Relaxed structures: Ti5InGa2

One point defect at a time was put into Ti5InGa2: In-on-Ti antisite (11-fold site); Ga vacancy. The perfect cell has 32 atoms. Its lattice was held, and the atoms relaxed.

Ti5InGa2 (I4/mcm), relaxed in r2SCAN:
{"group": "I4/mcm", "cell": {"a": 6.915, "c": 11.53}, "sites": [["Ga", "8h", 0.1423, 0.3577, 0], ["In", "4a", 0, 0, 0.25], ["Ti", "4c", 0, 0, 0], ["Ti", "16l", 0.1531, 0.3469, 0.3476]]}

Ti5InGa2 (I4/mcm), relaxed in PBEsol:
{"group": "I4/mcm", "cell": {"a": 6.869, "c": 11.397}, "sites": [["Ga", "8h", 0.143, 0.357, 0], ["In", "4a", 0, 0, 0.25], ["Ti", "4c", 0, 0, 0], ["Ti", "16l", 0.1528, 0.3472, 0.3464]]}

Ti5InGa2 (I4/mcm), relaxed in r2SCAN+D3(BJ)-ATM:
{"group": "I4/mcm", "cell": {"a": 6.89, "c": 11.473}, "sites": [["Ga", "8h", 0.1424, 0.3576, 0], ["In", "4a", 0, 0, 0.25], ["Ti", "4c", 0, 0, 0], ["Ti", "16l", 0.1531, 0.3469, 0.3474]]}

A neutral In-on-Ti antisite (11-fold site) in Ti5InGa2 (I4/mcm), 32-atom cell, relaxed in r2SCAN:
32
Lattice="-6.9146 0 0 0 -6.9146 0 0 0 11.5302" pbc="T T T"
Ti -3.481 -3.465 0.036
Ti -0.008 -0.024 0.036
Ga -4.408 -0.951 0.11
Ti -1.246 -4.704 1.546
Ti -4.322 -5.771 1.78
In -6.005 -2.547 1.842
Ti -2.314 -0.865 1.78
In -6.839 -6.775 2.915
In -3.318 -3.382 2.915
Ti -2.409 -5.867 4.066
Ti -5.717 -4.492 4.055
Ti -1.035 -2.26 4.055
Ti -4.531 -1.074 4.08
Ga -0.935 -4.393 5.681
Ti -6.899 -6.905 5.768
Ga -4.427 -5.921 5.847
Ti -3.448 -3.441 5.768
Ga -5.949 -2.491 5.788
Ga -2.463 -0.97 5.847
Ti -2.29 -5.747 7.479
Ti -4.563 -1.106 7.504
Ti -5.954 -4.514 7.575
Ti -1.057 -2.496 7.575
In -3.509 -3.522 8.659
In -0.065 -0.052 8.659
Ti -4.566 -6.008 9.667
Ti -2.55 -1.109 9.667
Ti -1.037 -4.495 9.787
Ti -5.794 -2.336 9.856
Ga -2.525 -5.983 11.321
Ga -5.897 -4.529 11.408
Ga -1.072 -2.44 11.408

A neutral In-on-Ti antisite (11-fold site) in Ti5InGa2 (I4/mcm), 32-atom cell, relaxed in PBEsol:
32
Lattice="-6.8692 0 0 0 -6.8692 0 0 0 11.3968" pbc="T T T"
Ti -3.466 -3.447 0.042
Ti -0.012 -0.031 0.042
Ga -4.382 -0.947 0.084
Ti -1.225 -4.66 1.55
Ti -4.3 -5.745 1.765
In -5.961 -2.526 1.821
Ti -2.31 -0.865 1.765
In -6.798 -6.737 2.884
In -3.302 -3.364 2.884
Ti -2.396 -5.83 4.003
Ti -5.677 -4.474 4.005
Ti -1.039 -2.243 4.005
Ti -4.488 -1.054 4.014
Ga -0.939 -4.373 5.626
Ti -6.853 -6.86 5.707
Ti -3.426 -3.419 5.707
Ga -5.902 -2.467 5.712
Ga -4.397 -5.883 5.783
Ga -2.448 -0.962 5.783
Ti -2.292 -5.726 7.422
Ti -4.533 -1.098 7.438
Ti -5.896 -4.479 7.49
Ti -1.045 -2.462 7.49
In -3.478 -3.489 8.565
In -0.055 -0.044 8.565
Ti -4.525 -5.952 9.544
Ti -2.517 -1.091 9.544
Ti -1.029 -4.464 9.646
Ti -5.775 -2.34 9.719
Ga -2.497 -5.932 11.194
Ga -5.865 -4.513 11.275
Ga -1.079 -2.431 11.275

A neutral In-on-Ti antisite (11-fold site) in Ti5InGa2 (I4/mcm), 32-atom cell, relaxed in r2SCAN+D3(BJ)-ATM:
32
Lattice="-6.8895 0 0 0 -6.8895 0 0 0 11.473" pbc="T T T"
Ti -3.47 -3.452 0.037
Ti -0.007 -0.025 0.037
Ga -4.39 -0.946 0.103
Ti -1.233 -4.678 1.548
Ti -4.313 -5.755 1.777
In -5.976 -2.532 1.825
Ti -2.31 -0.868 1.777
In -6.817 -6.756 2.901
In -3.311 -3.372 2.901
Ti -2.397 -5.842 4.046
Ti -5.705 -4.475 4.027
Ti -1.03 -2.261 4.027
Ti -4.515 -1.071 4.057
Ti -6.874 -6.881 5.741
Ga -0.933 -4.378 5.659
Ti -3.436 -3.429 5.741
Ga -4.414 -5.898 5.815
Ga -5.928 -2.483 5.757
Ga -2.453 -0.969 5.815
Ti -2.286 -5.731 7.445
Ti -5.927 -4.495 7.541
Ti -1.05 -2.483 7.541
Ti -4.548 -1.103 7.467
In -3.494 -3.506 8.618
In -0.061 -0.049 8.618
Ti -4.544 -5.981 9.615
Ti -2.536 -1.099 9.615
Ti -1.036 -4.481 9.736
Ti -5.775 -2.33 9.806
Ga -2.514 -5.959 11.273
Ga -5.875 -4.516 11.352
Ga -1.071 -2.43 11.352

A neutral Ga vacancy in Ti5InGa2 (I4/mcm), 32-atom cell, relaxed in r2SCAN:
{"group": "Amm2", "cell": {"a": 11.53, "b": 9.779, "c": 9.779}, "sites": [["Ga", "2a", 0, 0, 0.149], ["Ga", "2a", 0, 0, 0.8538], ["Ga", "2b", 0.5, 0, 0.3333], ["Ga", "4d", 0, 0.1336, 0.4991], ["Ga", "4e", 0.5, 0.1352, 0.0083], ["In", "8f", 0.2522, 0.2468, 0.7497], ["Ti", "4c", 0.1604, 0, 0.6457], ["Ti", "4c", 0.1643, 0, 0.3562], ["Ti", "4c", 0.3323, 0, 0.1453], ["Ti", "4c", 0.3377, 0, 0.8662], ["Ti", "4d", 0, 0.2493, 0.7497], ["Ti", "4e", 0.5, 0.2247, 0.7475], ["Ti", "8f", 0.1448, 0.1647, 0.0005], ["Ti", "8f", 0.3621, 0.1519, 0.4961]]}

A neutral Ga vacancy in Ti5InGa2 (I4/mcm), 32-atom cell, relaxed in PBEsol:
{"group": "Amm2", "cell": {"a": 11.397, "b": 9.715, "c": 9.715}, "sites": [["Ga", "2a", 0, 0, 0.1494], ["Ga", "2a", 0, 0, 0.8531], ["Ga", "2b", 0.5, 0, 0.3309], ["Ga", "4d", 0, 0.1337, 0.4994], ["Ga", "4e", 0.5, 0.1359, 0.0096], ["In", "8f", 0.2522, 0.247, 0.7498], ["Ti", "4c", 0.1618, 0, 0.6462], ["Ti", "4c", 0.1654, 0, 0.3559], ["Ti", "4c", 0.3305, 0, 0.1448], ["Ti", "4c", 0.3366, 0, 0.8665], ["Ti", "4d", 0, 0.2494, 0.7498], ["Ti", "4e", 0.5, 0.222, 0.7471], ["Ti", "8f", 0.1455, 0.1644, 0.0004], ["Ti", "8f", 0.3613, 0.1511, 0.4961]]}

A neutral Ga vacancy in Ti5InGa2 (I4/mcm), 32-atom cell, relaxed in r2SCAN+D3(BJ)-ATM:
{"group": "Amm2", "cell": {"a": 11.473, "b": 9.743, "c": 9.743}, "sites": [["Ga", "2a", 0, 0, 0.1488], ["Ga", "2a", 0, 0, 0.8538], ["Ga", "2b", 0.5, 0, 0.3323], ["Ga", "4d", 0, 0.1336, 0.4992], ["Ga", "4e", 0.5, 0.1353, 0.0087], ["In", "8f", 0.2523, 0.2469, 0.7499], ["Ti", "4c", 0.1608, 0, 0.6458], ["Ti", "4c", 0.1644, 0, 0.3561], ["Ti", "4c", 0.3318, 0, 0.1452], ["Ti", "4c", 0.3378, 0, 0.8657], ["Ti", "4d", 0, 0.2494, 0.7498], ["Ti", "4e", 0.5, 0.2236, 0.7474], ["Ti", "8f", 0.1451, 0.1648, 0.0004], ["Ti", "8f", 0.3623, 0.1514, 0.4964]]}
